Relaxed structures: TiHg

In TiHg, a fraction x of the Hg atoms was replaced by Cu. Every composition used one cell of 8 atoms with 4 of these sites, and the atoms and the lattice relaxed.

TiHg (P4/mmm), spin-polarized, relaxed in OFR2 (VASP):
{"group": "P4/mmm", "cell": {"a": 2.987, "c": 4.092}, "sites": [["Hg", "1d", 0.5, 0.5, 0.5], ["Ti", "1a", 0, 0, 0]]}

TiHg (P4/mmm), spin-polarized, relaxed in HSE06 (our DFT code):
{"group": "P4/mmm", "cell": {"a": 2.986, "c": 4.146}, "sites": [["Hg", "1d", 0.5, 0.5, 0.5], ["Ti", "1a", 0, 0, 0]]}

Ti4CuHg3 (I4/mmm), spin-polarized, relaxed in r2SCAN (our DFT code):
{"group": "I4/mmm", "cell": {"a": 5.889, "c": 8.091}, "sites": [["Cu", "2b", 0, 0, 0.5], ["Hg", "2a", 0, 0, 0], ["Hg", "4c", 0, 0.5, 0], ["Ti", "8f", 0.25, 0.25, 0.25]]}

Ti4CuHg3 (I4/mmm), spin-polarized, relaxed in PBEsol (our DFT code):
{"group": "I4/mmm", "cell": {"a": 5.787, "c": 8.079}, "sites": [["Cu", "2b", 0, 0, 0.5], ["Hg", "2a", 0, 0, 0], ["Hg", "4c", 0, 0.5, 0], ["Ti", "8f", 0.25, 0.25, 0.25]]}

Ti4CuHg3 (I4/mmm), spin-polarized, relaxed in HSE06 (our DFT code):
{"group": "I4/mmm", "cell": {"a": 5.828, "c": 8.294}, "sites": [["Cu", "2a", 0, 0, 0], ["Hg", "2b", 0, 0, 0.5], ["Hg", "4c", 0, 0.5, 0], ["Ti", "8f", 0.25, 0.25, 0.25]]}

Ti2CuHg (P4/mmm), relaxed in r2SCAN (our DFT code):
{"group": "P4/mmm", "cell": {"a": 3.96, "c": 4.107}, "sites": [["Cu", "1d", 0.5, 0.5, 0.5], ["Hg", "1b", 0, 0, 0.5], ["Ti", "2f", 0, 0.5, 0]]}

Ti2CuHg (P4/mmm), relaxed in PBEsol (our DFT code):
{"group": "P4/mmm", "cell": {"a": 3.918, "c": 4.09}, "sites": [["Cu", "1d", 0.5, 0.5, 0.5], ["Hg", "1b", 0, 0, 0.5], ["Ti", "2f", 0, 0.5, 0]]}

Ti2CuHg (P4/mmm), relaxed in OFR2 (VASP):
{"group": "P4/mmm", "cell": {"a": 3.946, "c": 4.079}, "sites": [["Cu", "1d", 0.5, 0.5, 0.5], ["Hg", "1b", 0, 0, 0.5], ["Ti", "2f", 0, 0.5, 0]]}

Ti2CuHg (P4/mmm), relaxed in HSE06 (our DFT code):
{"group": "P4/mmm", "cell": {"a": 3.948, "c": 4.166}, "sites": [["Cu", "1d", 0.5, 0.5, 0.5], ["Hg", "1b", 0, 0, 0.5], ["Ti", "2f", 0, 0.5, 0]]}

Ti4Cu3Hg (I4/mmm), relaxed in PBEsol (our DFT code):
{"group": "I4/mmm", "cell": {"a": 5.429, "c": 8.001}, "sites": [["Cu", "2a", 0, 0, 0], ["Cu", "4c", 0, 0.5, 0], ["Hg", "2b", 0, 0, 0.5], ["Ti", "8f", 0.25, 0.25, 0.25]]}

Ti4Cu3Hg (I4/mmm), relaxed in HSE06 (our DFT code):
{"group": "I4/mmm", "cell": {"a": 5.518, "c": 8.065}, "sites": [["Cu", "2a", 0, 0, 0], ["Cu", "4c", 0, 0.5, 0], ["Hg", "2b", 0, 0, 0.5], ["Ti", "8f", 0.25, 0.25, 0.25]]}

TiCu (P4/mmm), relaxed in r2SCAN (our DFT code):
{"group": "P4/mmm", "cell": {"a": 2.712, "c": 3.804}, "sites": [["Cu", "1d", 0.5, 0.5, 0.5], ["Ti", "1a", 0, 0, 0]]}

TiCu (P4/mmm), relaxed in OFR2 (VASP):
{"group": "P4/mmm", "cell": {"a": 2.7, "c": 3.788}, "sites": [["Cu", "1d", 0.5, 0.5, 0.5], ["Ti", "1a", 0, 0, 0]]}

TiCu (P4/mmm), relaxed in HSE06 (our DFT code):
{"group": "P4/mmm", "cell": {"a": 2.751, "c": 3.777}, "sites": [["Cu", "1d", 0.5, 0.5, 0.5], ["Ti", "1a", 0, 0, 0]]}
